Relaxed structures: InGaAlAs3

Films of InGaAlAs3 with (11-20) faces were cut to different thicknesses. Each has the bulk's composition, and bare surfaces. Indices refer to the conventional cell of the ordered crystal (P3m1). The in-plane lattice was held at the bulk's, and all atoms relaxed.

The (11-20) surface of InGaAlAs3 (P3m1), 6.2 Å film, relaxed in PBE (VASP):
18
Lattice="10.2183 0 0 0 7.2143 0 0 0 17.1652" pbc="T T F"
As 10.082 3.525 6.122
As 6.803 1.204 6.33
As 3.589 6.033 6.338
In 0.972 5.832 6.778
Ga 7.749 3.42 6.908
Al 4.447 1.028 6.992
As 9.956 0.14 8.583
Ga 7.438 0.205 8.583
In 0.656 2.636 8.583
As 3.385 2.625 8.583
As 6.714 4.971 8.583
Al 4.195 5.051 8.583
Al 4.447 1.028 10.173
Ga 7.749 3.42 10.257
In 0.972 5.832 10.387
As 6.803 1.204 10.835
As 3.589 6.033 10.828
As 10.082 3.525 11.043
